Computed properties of Cu2CdSnO4 (Pmm2)

The starting structure is that of SnO (P4/nmm), with 1/2 of the Sn replaced by Cu and 1/4 of the Sn replaced by Cd in one ordered arrangement.

VASP relaxed the cell in rev-vdW-DF2, with PBE PAW potentials (O, Cu, Cd, Sn_d), a 520 eV cutoff, Gaussian smearing of 0.1 eV.

Computing times, on virtual CPUs of a shared server
Method | k-points | One run
rev-vdW-DF2 (VASP) | 9×5×9 | 5.5 min on 2 CPUs
One run is the wall time to compute the 8-atom cell from scratch, at fixed geometry with those k-points, plus any analysis of its bands, orbitals and charges, which differs between methods.

The density of states is a broadened average over interpolated bands, and can be 20% or more from the value at the Fermi level itself. rev-vdW-DF2 often misses the gap of magnetic compounds like this one. The spins were started parallel, and another order may lie lower.

data_Cu2CdSnO4
_symmetry_space_group_name_H-M 'Pmm2'
_symmetry_Int_Tables_number 25
_cell_length_a 3.892
_cell_length_b 7.098
_cell_length_c 3.994
_cell_angle_alpha 90
_cell_angle_beta 90
_cell_angle_gamma 90
loop_
_atom_site_label
_atom_site_fract_x
_atom_site_fract_y
_atom_site_fract_z
O1 0.5 0 0.6312
O2 0 0.2382 0.986
O3 0.5 0.5 0.0124
Cu1 0.5 0.2377 0.8685
Cd1 0 0 0.368
Sn1 0 0.5 0.2795

Property | rev-vdW-DF2
Formation energy (eV/atom) | −0.936
Spin moment per atom (μB) | 0.04
Volume per atom (Å³) | 13.79
Density of states at E_F (states/eV per atom) | 0.56

It has no band gap in rev-vdW-DF2, and the states at the Fermi level are mainly Cu d and O p.